Na2CaMnP2O8 (P-3m1)

Na2CaMnP2O8 was derived from Na2BaMnP2O8 (P-3m1) by replacing Ba by Ca.

How was it computed?
VASP relaxed the cell in HSE06, with PBE PAW potentials (O, Na_pv, P, Ca_sv, Mn_pv), a 520 eV cutoff, Gaussian smearing of 0.02 eV, 25% exact exchange screened at 0.2 1/Å, and energies, forces and stresses corrected to twice the k-points along each axis by r2SCAN's change. A copy was also relaxed with r2SCAN (VASP) and the machine-learned potential SevenNet-l3i5.

Computing times, on virtual CPUs of a shared Intel Xeon server
Method | k-points | One run
HSE06 (VASP) | 3×3×2 | not given
r2SCAN (VASP) | 6×6×4 | not given
revTPSS (VASP) | 6×6×4 | not given
SevenNet-l3i5 | n/a | under 1 s on 1 CPU
PBEsol+DMFT (w2dynamics) | 8×8×6 | 6.7 min on 8 CPUs
One run is the wall time to compute the 14-atom cell from scratch, at fixed geometry with those k-points, plus any analysis of its bands, orbitals and charges, which differs between methods. Semilocal runs correct the energies, forces and stresses of HSE06 (VASP) for a coarse k-mesh, and a single run's time leaves them out. DMFT's k-points and times are for primitive cells, which can have fewer atoms, and one run covers its bands and all the iterations of its loop.

A machine-learned potential finds that this structure, once disturbed, distorts and gains at least 39 meV per atom. The formation energy's elemental references include antiferromagnetic fcc Mn and orthorhombic P. The HSE06 k-mesh is coarse, which can put its gap about 0.1 eV off. The spins were started parallel, and another order may lie lower.

Where are the atoms?
data_Na2CaMnP2O8
_symmetry_space_group_name_H-M 'P-3m1'
_symmetry_Int_Tables_number 164
_cell_length_a 5.323
_cell_length_b 5.323
_cell_length_c 6.709
_cell_angle_alpha 90
_cell_angle_beta 90
_cell_angle_gamma 120
loop_
_atom_site_label
_atom_site_fract_x
_atom_site_fract_y
_atom_site_fract_z
O1 0.3333 0.6667 0.0126
O2 0.3538 0.1769 0.293
Na1 0.3333 0.6667 0.3349
P1 0.6667 0.3333 0.211
Mn1 0 0 0.5
Ca1 0 0 0

What does the calculation predict?
Band gap (eV): HSE06 gives 5.25, r2SCAN gives 3.29
Formation energy (eV/atom): HSE06 gives −2.549, r2SCAN gives −2.641
Spin moment per atom (μB): HSE06 gives 0.36, r2SCAN gives 0.36
Volume per atom (Å³): HSE06 gives 11.76, r2SCAN gives 11.59, SevenNet-l3i5 gives 12.16

PBEsol in the program VASP disagrees on the band gap, giving 1.96 eV. Dynamical mean-field theory (PBEsol+DMFT in w2dynamics; U = 6.8 eV and J = 0.76 eV on Mn d; a static U of 8 eV on O p and 2 eV on P p) describes the paramagnet at 600 K. Such results depend on U and J, and a gap is typically 0.6 eV off. The paramagnet is an insulator, whose gap is set by a wide band with few states. It has a gap of about 5.3 eV and unscreened d moments of up to 4.8 μB.

What is known of its stability?
At 0 K, SevenNet-l3i5 finds it unstable, with imaginary vibration at the zone centre (down to 86i cm⁻¹).